Hexagonal NaLiBa6N2 from first principles

The starting structure is that of NaBa3N (P6_3/mmc), with half of the Na replaced by Li in one ordered arrangement.

We optimised the atoms and lattice with plane-wave PBEsol in VASP, keeping the symmetry. We then ran r2SCAN (GPAW) on the result. For comparison we relaxed it with the machine-learned potential MACE-MPA-0.

Computing times, on virtual CPUs of a shared server
Method | k-points | One run
PBEsol (VASP) | 4×4×5 | not given
r2SCAN (GPAW) | 4×4×5 | 14 min on 8 CPUs
MACE-MPA-0 | n/a | under 1 s on 1 CPU
One run is the wall time to compute the 10-atom cell from scratch, at fixed geometry with those k-points, plus any analysis of its bands, orbitals and charges, which differs between methods.

The density of states is a broadened average over interpolated bands, and can be 20% or more from the value at the Fermi level itself. The k-mesh alone can make changes of about 3% in the density of states, so its trend here is hardly resolved.

Property | Method and value
Formation energy (eV/atom) | PBEsol gives −0.309, MACE-MPA-0 gives −0.274
Volume per atom (Å³) | PBEsol gives 40.40, MACE-MPA-0 gives 43.03
Bulk modulus (GPa) | MACE-MPA-0 gives 10
Density of states at E_F (states/eV per atom) | PBEsol gives 0.77, r2SCAN gives 0.69
Highest phonon at Γ (cm⁻¹) | MACE-MPA-0 gives 295

It has no band gap in PBEsol. Local-orbital RPBE in the program SIESTA disagrees on the highest TO phonon at Γ, giving 380 cm⁻¹.

At 0 K, local-orbital RPBE in the program SIESTA finds almost no stiffness against one strain.

data_NaLiBa6N2
_symmetry_space_group_name_H-M 'P-6m2'
_symmetry_Int_Tables_number 187
_cell_length_a 8.256
_cell_length_b 8.256
_cell_length_c 6.843
_cell_angle_alpha 90
_cell_angle_beta 90
_cell_angle_gamma 120
loop_
_atom_site_label
_atom_site_fract_x
_atom_site_fract_y
_atom_site_fract_z
Li1 0.3333 0.6667 0.5
N1 0.6667 0.3333 0.2498
Na1 0 0 0
Ba1 0.3745 0.1872 0.5
Ba2 0.5198 0.0395 0